Monoclinic Ag7Cu from first principles

This crystal was derived from Ag7Cu (P4/mmm) by relaxing it anew from a structure of space group C2/m.

Method
VASP relaxed the cell in r2SCAN, with PBE PAW potentials (Cu, Ag), a 500 eV cutoff, Gaussian smearing of 0.1 eV. A copy was also relaxed with PBEsol (Quantum ESPRESSO) and the machine-learned potential PET-OMAD-S.

Computing times, on virtual CPUs of a shared Intel Xeon server
Method | k-points | One run
r2SCAN (VASP) | 13×13×4 | not given
r2SCAN (GPAW) | 13×13×4 | 12 min on 8 CPUs
PBEsol (Quantum ESPRESSO) | 13×13×4 | not given
PET-OMAD-S | n/a | under 1 s on 1 CPU
One run is the wall time to compute the 8-atom cell from scratch, at fixed geometry with those k-points, plus any analysis of its bands, orbitals and charges, which differs between methods.

The density of states is a broadened average over interpolated bands, and can be 20% or more from the value at the Fermi level itself.

Structure
The crystal is monoclinic (C2/m). Its primitive cell in JSON:
{"lattice_angstrom": [[4.8089, -1.4303, -0.0508], [4.8089, 1.4303, -0.0508], [-1.9592, 0.0, 9.6891]], "species": ["Cu", "Ag", "Ag", "Ag", "Ag", "Ag", "Ag", "Ag"], "fractional": [[0.0, 0.0, 0.0], [0.0, 0.0, 0.5], [0.2447, 0.2447, 0.3723], [0.7553, 0.7553, 0.6277], [0.2664, 0.2664, 0.8823], [0.7336, 0.7336, 0.1177], [0.4887, 0.4887, 0.2361], [0.5113, 0.5113, 0.7639]]}

Properties
Formation energy (eV/atom): r2SCAN gives 0.041, PBEsol gives 0.037, PET-OMAD-S gives 0.037
Volume per atom (Å³): r2SCAN gives 16.62, PBEsol gives 16.04, PET-OMAD-S gives 16.00
Bulk modulus (GPa): PET-OMAD-S gives 119
Density of states at E_F (states/eV per atom): r2SCAN gives 0.24, PBEsol gives 0.25

It has no band gap in r2SCAN, and the states at the Fermi level are mainly Ag p and Ag d. The tight-binding model GFN1-xTB disagrees on the volume per atom, giving 18.32 Å³.

Stability
At 0 K, PET-OMAD-S finds no imaginary vibration in a supercell of 32 atoms. In r2SCAN another structure, of space group P4/mmm, lies 12 meV/atom lower.